Relaxed structures: Zn3O4

Biaxial strain was applied to Zn3O4 in the (111) plane. Positive strain is tensile. The atoms and the rest of the lattice relaxed, so that the only stress is the imposed one.

Zn3O4 (Fd-3m), -1.2% biaxial strain in the (111) plane, relaxed in PBEsol (VASP):
{"group": "R-3m", "cell": {"a": 5.873, "c": 14.729}, "sites": [["O", "6c", 0, 0, 0.2419], ["O", "18h", 0.0222, 0.5111, 0.7527], ["Zn", "3a", 0, 0, 0], ["Zn", "6c", 0, 0, 0.3735], ["Zn", "9d", 0, 0.5, 0.5]]}

Zn3O4 (Fd-3m), +1.2% biaxial strain in the (111) plane, relaxed in PBEsol (VASP):
{"group": "R-3m", "cell": {"a": 6.016, "c": 14.397}, "sites": [["O", "6c", 0, 0, 0.2586], ["O", "18h", 0.0222, 0.5111, 0.2529], ["Zn", "3b", 0, 0, 0.5], ["Zn", "6c", 0, 0, 0.1236], ["Zn", "9e", 0, 0.5, 0]]}

Zn3O4 (Fd-3m), +2.4% biaxial strain in the (111) plane, relaxed in PBEsol (VASP):
{"group": "R-3m", "cell": {"a": 6.087, "c": 14.236}, "sites": [["O", "6c", 0, 0, 0.2589], ["O", "18h", 0.0221, 0.5111, 0.253], ["Zn", "3b", 0, 0, 0.5], ["Zn", "6c", 0, 0, 0.1222], ["Zn", "9e", 0, 0.5, 0]]}

Zn3O4 (Fd-3m), +2.4% biaxial strain in the (111) plane, other dimensions held, relaxed in PBEsol (VASP):
{"group": "R-3m", "cell": {"a": 6.087, "c": 14.561}, "sites": [["O", "6c", 0, 0, 0.2588], ["O", "18h", 0.023, 0.5115, 0.253], ["Zn", "3b", 0, 0, 0.5], ["Zn", "6c", 0, 0, 0.1237], ["Zn", "9e", 0, 0.5, 0]]}
